Relaxed structures: Pd3Au4

Films of Pd3Au4 with (010) faces were cut to different thicknesses. Each has the bulk's composition, and bare surfaces. The in-plane lattice was held at the bulk's, and all atoms relaxed.

The (010) surface of Pd3Au4 (Immm), 3.9 Å film, relaxed in r2SCAN:
14
Lattice="20.1164 0 0 0 2.9013 0 0 0 14.9681" pbc="T T F"
Au 4.333 1.451 6.445
Au 15.784 1.451 6.445
Au 1.45 1.451 6.461
Au 18.666 1.451 6.461
Pd 7.156 1.451 6.623
Pd 10.058 1.451 6.635
Pd 12.96 1.451 6.623
Pd 0 0 8.333
Pd 2.902 0 8.345
Pd 17.214 0 8.345
Au 5.726 0 8.523
Au 8.608 0 8.508
Au 11.508 0 8.508
Au 14.391 0 8.523

The (010) surface of Pd3Au4 (Immm), 3.9 Å film, relaxed in PBEsol:
14
Lattice="19.8721 0 0 0 2.8449 0 0 0 14.9681" pbc="T T F"
Au 1.427 1.422 6.421
Au 18.445 1.422 6.421
Au 4.285 1.422 6.45
Au 15.587 1.422 6.45
Pd 7.098 1.422 6.637
Pd 12.774 1.422 6.637
Pd 9.936 1.422 6.656
Pd 0 0 8.312
Pd 2.838 0 8.332
Pd 17.034 0 8.332
Au 5.651 0 8.518
Au 8.509 0 8.547
Au 11.363 0 8.547
Au 14.221 0 8.518

The (010) surface of Pd3Au4 (Immm), 5.9 Å film, relaxed in r2SCAN:
21
Lattice="20.1164 0 0 0 2.9013 0 0 0 16.9363" pbc="T T F"
Au 4.342 1.451 6.502
Pd 7.229 1.451 6.531
Pd 10.058 1.451 6.514
Pd 12.888 1.451 6.531
Au 15.774 1.451 6.502
Au 1.457 1.451 6.578
Au 18.659 1.451 6.578
Pd 0 0 8.468
Pd 2.94 0 8.468
Au 5.824 0 8.468
Au 8.655 0 8.468
Au 11.462 0 8.468
Au 14.293 0 8.468
Pd 17.176 0 8.468
Au 1.457 1.451 10.358
Au 4.342 1.451 10.434
Pd 7.229 1.451 10.405
Pd 10.058 1.451 10.422
Pd 12.888 1.451 10.405
Au 15.774 1.451 10.434
Au 18.659 1.451 10.358

The (010) surface of Pd3Au4 (Immm), 5.9 Å film, relaxed in PBEsol:
21
Lattice="19.8721 0 0 0 2.8449 0 0 0 16.9363" pbc="T T F"
Au 4.278 1.422 6.499
Pd 7.138 1.422 6.528
Pd 9.936 1.422 6.524
Pd 12.734 1.422 6.528
Au 15.594 1.422 6.499
Au 1.433 1.422 6.558
Au 18.439 1.422 6.558
Pd 0 0 8.468
Pd 2.883 0 8.468
Au 5.737 0 8.468
Au 8.54 0 8.468
Au 11.333 0 8.468
Au 14.135 0 8.468
Pd 16.989 0 8.468
Au 1.433 1.422 10.378
Au 4.278 1.422 10.438
Pd 7.138 1.422 10.408
Pd 9.936 1.422 10.413
Pd 12.734 1.422 10.408
Au 15.594 1.422 10.438
Au 18.439 1.422 10.378

The (010) surface of Pd3Au4 (Immm), 7.9 Å film, relaxed in r2SCAN:
28
Lattice="20.1164 0 0 0 2.9013 0 0 0 18.9044" pbc="T T F"
Au 1.457 1.451 6.482
Au 4.353 1.451 6.472
Au 15.763 1.451 6.472
Au 18.659 1.451 6.482
Pd 7.252 1.451 6.604
Pd 10.058 1.451 6.65
Pd 12.864 1.451 6.604
Pd 0 0 8.376
Pd 2.906 0 8.398
Pd 17.21 0 8.398
Au 5.786 0 8.481
Au 14.331 0 8.481
Au 8.628 0 8.58
Au 11.488 0 8.58
Au 1.43 1.451 10.324
Au 18.687 1.451 10.324
Au 4.273 1.451 10.423
Au 15.844 1.451 10.423
Pd 7.152 1.451 10.507
Pd 10.058 1.451 10.528
Pd 12.964 1.451 10.507
Pd 0 0 12.255
Pd 2.806 0 12.3
Pd 17.31 0 12.3
Au 5.705 0 12.433
Au 8.601 0 12.422
Au 11.516 0 12.422
Au 14.412 0 12.433

The (010) surface of Pd3Au4 (Immm), 7.9 Å film, relaxed in PBEsol:
28
Lattice="19.8721 0 0 0 2.8449 0 0 0 18.9044" pbc="T T F"
Au 1.434 1.422 6.472
Au 4.293 1.422 6.471
Au 15.579 1.422 6.471
Au 18.438 1.422 6.472
Pd 7.16 1.422 6.59
Pd 9.936 1.422 6.625
Pd 12.712 1.422 6.59
Pd 0 0 8.383
Pd 2.857 0 8.402
Pd 17.015 0 8.402
Au 5.712 0 8.478
Au 14.16 0 8.478
Au 8.526 0 8.561
Au 11.346 0 8.561
Au 1.41 1.422 10.344
Au 18.462 1.422 10.344
Au 4.224 1.422 10.426
Au 15.648 1.422 10.426
Pd 7.079 1.422 10.502
Pd 9.936 1.422 10.522
Pd 12.793 1.422 10.502
Pd 0 0 12.28
Pd 2.776 0 12.314
Pd 17.096 0 12.314
Au 5.643 0 12.433
Au 8.502 0 12.432
Au 11.37 0 12.432
Au 14.229 0 12.433

The (010) surface of Pd3Au4 (Immm), 9.8 Å film, relaxed in r2SCAN:
35
Lattice="20.1164 0 0 0 2.9013 0 0 0 20.8726" pbc="T T F"
Au 4.299 1.451 6.493
Pd 7.217 1.451 6.545
Pd 12.9 1.451 6.545
Au 15.818 1.451 6.493
Au 1.427 1.451 6.578
Pd 10.058 1.451 6.555
Au 18.689 1.451 6.578
Pd 0 0 8.511
Pd 2.901 0 8.474
Au 5.785 0 8.453
Au 8.633 0 8.487
Au 11.484 0 8.487
Au 14.331 0 8.453
Pd 17.216 0 8.474
Au 1.453 1.451 10.436
Au 4.315 1.451 10.436
Pd 7.191 1.451 10.436
Pd 10.058 1.451 10.436
Pd 12.926 1.451 10.436
Au 15.802 1.451 10.436
Au 18.663 1.451 10.436
Pd 0 0 12.361
Pd 2.901 0 12.398
Au 5.785 0 12.419
Au 8.633 0 12.386
Au 11.484 0 12.386
Au 14.331 0 12.419
Pd 17.216 0 12.398
Au 1.427 1.451 14.295
Pd 7.217 1.451 14.328
Pd 10.058 1.451 14.318
Pd 12.9 1.451 14.328
Au 18.689 1.451 14.295
Au 4.299 1.451 14.38
Au 15.818 1.451 14.38

The (010) surface of Pd3Au4 (Immm), 9.8 Å film, relaxed in PBEsol:
35
Lattice="19.8721 0 0 0 2.8449 0 0 0 20.8726" pbc="T T F"
Au 1.412 1.422 6.548
Au 4.248 1.422 6.483
Pd 7.127 1.422 6.539
Pd 9.936 1.422 6.549
Pd 12.745 1.422 6.539
Au 15.624 1.422 6.483
Au 18.46 1.422 6.548
Pd 0 0 8.49
Pd 2.851 0 8.464
Au 5.705 0 8.453
Au 8.525 0 8.482
Au 11.347 0 8.482
Au 14.167 0 8.453
Pd 17.021 0 8.464
Au 1.427 1.422 10.436
Au 4.25 1.422 10.436
Pd 7.103 1.422 10.436
Pd 9.936 1.422 10.436
Pd 12.769 1.422 10.436
Au 15.622 1.422 10.436
Au 18.445 1.422 10.436
Pd 0 0 12.383
Pd 2.851 0 12.408
Au 5.705 0 12.419
Au 8.525 0 12.39
Au 11.347 0 12.39
Au 14.167 0 12.419
Pd 17.021 0 12.408
Au 1.412 1.422 14.325
Pd 7.127 1.422 14.333
Pd 9.936 1.422 14.323
Pd 12.745 1.422 14.333
Au 18.46 1.422 14.325
Au 4.248 1.422 14.389
Au 15.624 1.422 14.389
